Relaxed structures: Cr2F5

A uniaxial stress strained Cr2F5 along [010]. Positive strain is tensile. The atoms and the rest of the lattice relaxed, so that the only stress is the imposed one.

Cr2F5 (C2/c), -0.75% uniaxial strain along [010], spin-polarized, relaxed in PBE (VASP):
{"group": "C2/c", "cell": {"a": 8.064, "b": 7.461, "c": 7.215, "beta": 121.29}, "sites": [["Cr", "4c", 0.25, 0.25, 0], ["Cr", "4d", 0.25, 0.25, 0.5], ["F", "4e", 0, 0.3182, 0.75], ["F", "8f", 0.1381, 0.277, 0.1827], ["F", "8f", 0.1767, 0.0021, 0.9577]]}

Cr2F5 (C2/c), -1.5% uniaxial strain along [010], spin-polarized, relaxed in PBE (VASP):
{"group": "C2/c", "cell": {"a": 8.072, "b": 7.404, "c": 7.221, "beta": 121.42}, "sites": [["Cr", "4c", 0.25, 0.25, 0], ["Cr", "4d", 0.25, 0.25, 0.5], ["F", "4e", 0, 0.3212, 0.75], ["F", "8f", 0.1392, 0.279, 0.183], ["F", "8f", 0.1723, 0.002, 0.9561]]}

Cr2F5 (C2/c), -2.25% uniaxial strain along [010], spin-polarized, relaxed in PBE (VASP):
{"group": "C2/c", "cell": {"a": 8.082, "b": 7.348, "c": 7.228, "beta": 121.54}, "sites": [["Cr", "4c", 0.25, 0.25, 0], ["Cr", "4d", 0.25, 0.25, 0.5], ["F", "4e", 0, 0.324, 0.75], ["F", "8f", 0.1403, 0.2808, 0.1835], ["F", "8f", 0.168, 0.002, 0.9547]]}

Cr2F5 (C2/c), -2.25% uniaxial strain along [010], other dimensions held, spin-polarized, relaxed in PBE (VASP):
{"group": "C2/c", "cell": {"a": 8.06, "b": 7.348, "c": 7.209, "beta": 121.17}, "sites": [["Cr", "4c", 0.25, 0.25, 0], ["Cr", "4d", 0.25, 0.25, 0.5], ["F", "4e", 0, 0.3229, 0.75], ["F", "8f", 0.1394, 0.2811, 0.1835], ["F", "8f", 0.1682, 0.002, 0.9552]]}
